Relaxed structures: SrCd

Films of SrCd with (110) faces were cut to different thicknesses. Each has the bulk's composition, and bare surfaces. The in-plane lattice was held at the bulk's, and all atoms relaxed.

The (110) surface of SrCd (Pm-3m), 8.4 Å film, relaxed in r2SCAN (VASP):
6
Lattice="4.0411 0 0 0 5.715 0 0 0 18.6189" pbc="T T F"
Sr 2.021 0 6.429
Cd 0 2.857 6.631
Cd 0 0 9.309
Sr 2.021 2.857 9.309
Cd 0 2.857 11.988
Sr 2.021 0 12.19

The (110) surface of SrCd (Pm-3m), 8.4 Å film, relaxed in PBEsol (VASP):
6
Lattice="3.9784 0 0 0 5.6263 0 0 0 18.6189" pbc="T T F"
Sr 1.989 0 6.459
Cd 0 2.813 6.665
Cd 0 0 9.309
Sr 1.989 2.813 9.309
Cd 0 2.813 11.954
Sr 1.989 0 12.16

The (110) surface of SrCd (Pm-3m), 11.2 Å film, relaxed in r2SCAN (VASP):
8
Lattice="4.0411 0 0 0 5.715 0 0 0 21.4284" pbc="T T F"
Sr 2.021 0 6.328
Cd 0 2.857 6.691
Cd 0 0 9.054
Sr 2.021 2.857 9.365
Sr 2.021 0 12.063
Cd 0 2.857 12.374
Cd 0 0 14.738
Sr 2.021 2.857 15.1

The (110) surface of SrCd (Pm-3m), 11.2 Å film, relaxed in PBEsol (VASP):
8
Lattice="3.9784 0 0 0 5.6263 0 0 0 21.4284" pbc="T T F"
Sr 1.989 0 6.382
Cd 0 2.813 6.764
Cd 0 0 9.077
Sr 1.989 2.813 9.395
Sr 1.989 0 12.034
Cd 0 2.813 12.352
Cd 0 0 14.664
Sr 1.989 2.813 15.046

The (110) surface of SrCd (Pm-3m), 14.0 Å film, relaxed in r2SCAN (VASP):
10
Lattice="4.0411 0 0 0 5.715 0 0 0 24.2379" pbc="T T F"
Sr 2.021 0 6.331
Cd 0 2.857 6.604
Cd 0 0 9.133
Sr 2.021 2.857 9.298
Sr 2.021 0 12.119
Cd 0 2.857 12.119
Sr 2.021 2.857 14.94
Cd 0 0 15.105
Cd 0 2.857 17.634
Sr 2.021 0 17.907

The (110) surface of SrCd (Pm-3m), 14.0 Å film, relaxed in PBEsol (VASP):
10
Lattice="3.9784 0 0 0 5.6263 0 0 0 24.2379" pbc="T T F"
Sr 1.989 0 6.426
Cd 0 2.813 6.716
Cd 0 0 9.197
Sr 1.989 2.813 9.358
Sr 1.989 0 12.119
Cd 0 2.813 12.119
Sr 1.989 2.813 14.88
Cd 0 0 15.041
Cd 0 2.813 17.522
Sr 1.989 0 17.812

The (110) surface of SrCd (Pm-3m), 16.9 Å film, relaxed in r2SCAN (VASP):
12
Lattice="4.0411 0 0 0 5.715 0 0 0 27.0473" pbc="T T F"
Sr 2.021 0 6.279
Cd 0 2.857 6.586
Cd 0 0 9.073
Sr 2.021 2.857 9.278
Sr 2.021 0 12.055
Cd 0 2.857 12.167
Cd 0 0 14.88
Sr 2.021 2.857 14.992
Sr 2.021 0 17.77
Cd 0 2.857 17.974
Cd 0 0 20.462
Sr 2.021 2.857 20.768

The (110) surface of SrCd (Pm-3m), 16.9 Å film, relaxed in PBEsol (VASP):
12
Lattice="3.9784 0 0 0 5.6263 0 0 0 27.0473" pbc="T T F"
Sr 1.989 0 6.388
Cd 0 2.813 6.72
Cd 0 0 9.143
Sr 1.989 2.813 9.362
Sr 1.989 0 12.079
Cd 0 2.813 12.199
Cd 0 0 14.848
Sr 1.989 2.813 14.969
Sr 1.989 0 17.685
Cd 0 2.813 17.905
Cd 0 0 20.328
Sr 1.989 2.813 20.66
